Relaxed structures: TaN

In TaN, every N atom was replaced by C or P. Each began in the structure of TaN, and the atoms and the lattice relaxed within its symmetry.

TaC (P-62m), relaxed in PBEsol (Quantum ESPRESSO):
{"group": "P-62m", "cell": {"a": 5.243, "c": 2.996}, "sites": [["C", "3f", 0, 0.4084, 0], ["Ta", "1a", 0, 0, 0], ["Ta", "2d", "1/3", "2/3", 0.5]]}

TaP (P-62m), unstable to distortion according to a learned potential, relaxed in PBEsol (Quantum ESPRESSO):
{"group": "P-62m", "cell": {"a": 6.141, "c": 3.215}, "sites": [["P", "3f", 0, 0.3873, 0], ["Ta", "1a", 0, 0, 0], ["Ta", "2d", "1/3", "2/3", 0.5]]}

TaC (P-62m), held on the lattice of TaN, relaxed in PBEsol (Quantum ESPRESSO):
{"group": "P-62m", "cell": {"a": 5.181, "c": 2.894}, "sites": [["C", "3f", 0, 0.4064, 0], ["Ta", "1a", 0, 0, 0], ["Ta", "2d", "1/3", "2/3", 0.5]]}
